Computed properties of Ni3AuN (Pm-3m)

This crystal was built from Mn3AuN (Pm-3m) by replacing Mn by Ni.

We optimised the atoms and lattice with plane-wave PBEsol in VASP, keeping the symmetry. For comparison we relaxed it with the machine-learned potential SevenNet-0.

Computing times, on virtual CPUs of a shared Intel Xeon server
Method | k-points | One run
PBEsol (VASP) | 8×8×4 | not given
r2SCAN (GPAW) | 8×8×4 | 10 min on 8 CPUs
MGGAC (VASP) | 8×8×4 | not given
SevenNet-0 | n/a | under 1 s on 1 CPU
PBEsol+DMFT (w2dynamics) | 16×16×16 | not given
One run is the wall time to compute the 10-atom cell from scratch, at fixed geometry with those k-points, plus any analysis of its bands, orbitals and charges, which differs between methods. DMFT's k-points and times are for primitive cells, which can have fewer atoms, and one run covers its bands and all the iterations of its loop.

The properties listed below are for a state with no moment on Ni. The density of states is a broadened average over interpolated bands, and can be 20% or more from the value at the Fermi level itself.

The crystal is cubic (Pm-3m). Its 10-atom cell in extended XYZ format, in Å:
10
Lattice="-2.6723 0 2.6723 -2.6723 0 -2.6723 0 -7.5583 0" pbc="T T T"
N -2.672 -1.89 0
N -2.672 -5.669 0
Ni -1.336 -1.89 -1.336
Ni -1.336 -1.89 1.336
Ni -2.672 0 0
Ni -1.336 -5.669 -1.336
Ni -1.336 -5.669 1.336
Ni -2.672 -3.779 0
Au 0 0 0
Au 0 -3.779 0

Method | Formation energy (eV/atom) | Volume per atom (Å³) | Bulk modulus (GPa) | Density of states within 0.4 eV of E_F (states/eV per atom)
PBEsol | −0.107 | 10.80 | n/a | 1.18
SevenNet-0 | 0.025 | 11.20 | 138 | n/a

It has no band gap in PBEsol, and the states at the Fermi level are mainly Ni d. The hybrid HSE06 in the program VASP has no result, as it failed a test of convergence. Dynamical mean-field theory (PBEsol+DMFT in w2dynamics; U = 8.9 eV and J = 0.93 eV on Ni d; a static U of 6 eV on N p) describes the paramagnet at 600 K. Such results depend on U and J, and some true Mott insulators stay metals. The paramagnet is a Fermi liquid. It has a mass enhancement of 1.8 and no large unscreened d moment.

At 0 K, SevenNet-0 finds it unstable, with imaginary vibration in a supercell of 40 atoms (down to 67i cm⁻¹).